Relaxed structures: GdMnSi

Biaxial strain was applied to GdMnSi in the (100) plane. Positive strain is tensile. The atoms and the rest of the lattice relaxed, so that the only stress is the imposed one.

GdMnSi (P4/nmm), spin-polarized, relaxed in PBEsol (VASP):
{"group": "P4/nmm", "origin": 2, "cell": {"a": 3.905, "c": 7.056}, "sites": [["Gd", "2c", 0.25, 0.25, 0.6704], ["Mn", "2a", 0.25, 0.75, 0], ["Si", "2c", 0.25, 0.25, 0.1966]]}

GdMnSi (P4/nmm), -1% biaxial strain in the (100) plane, spin-polarized, relaxed in PBEsol (VASP):
{"group": "Pmmn", "origin": 2, "cell": {"a": 3.866, "b": 3.944, "c": 6.985}, "sites": [["Gd", "2b", 0.25, 0.75, 0.3306], ["Mn", "2a", 0.25, 0.25, 0.9977], ["Si", "2b", 0.25, 0.75, 0.8022]]}

GdMnSi (P4/nmm), -0.5% biaxial strain in the (100) plane, spin-polarized, relaxed in PBEsol (VASP):
{"group": "Pmmn", "origin": 2, "cell": {"a": 3.885, "b": 3.924, "c": 7.02}, "sites": [["Gd", "2b", 0.25, 0.75, 0.3301], ["Mn", "2a", 0.25, 0.25, 0.9988], ["Si", "2b", 0.25, 0.75, 0.8028]]}

GdMnSi (P4/nmm), +0.5% biaxial strain in the (100) plane, spin-polarized, relaxed in PBEsol (VASP):
{"group": "Pmmn", "origin": 2, "cell": {"a": 3.886, "b": 3.924, "c": 7.091}, "sites": [["Gd", "2b", 0.25, 0.75, 0.3289], ["Mn", "2a", 0.25, 0.25, 0.9989], ["Si", "2b", 0.25, 0.75, 0.8042]]}

GdMnSi (P4/nmm), +1% biaxial strain in the (100) plane, spin-polarized, relaxed in PBEsol (VASP):
{"group": "Pmmn", "origin": 2, "cell": {"a": 3.868, "b": 3.944, "c": 7.126}, "sites": [["Gd", "2b", 0.25, 0.75, 0.3282], ["Mn", "2a", 0.25, 0.25, 0.9978], ["Si", "2b", 0.25, 0.75, 0.805]]}

GdMnSi (P4/nmm), +1% biaxial strain in the (100) plane, other dimensions held, spin-polarized, relaxed in PBEsol (VASP):
{"group": "Pmmn", "origin": 2, "cell": {"a": 3.905, "b": 3.944, "c": 7.126}, "sites": [["Gd", "2b", 0.25, 0.75, 0.327], ["Mn", "2a", 0.25, 0.25, 0.9989], ["Si", "2b", 0.25, 0.75, 0.8054]]}
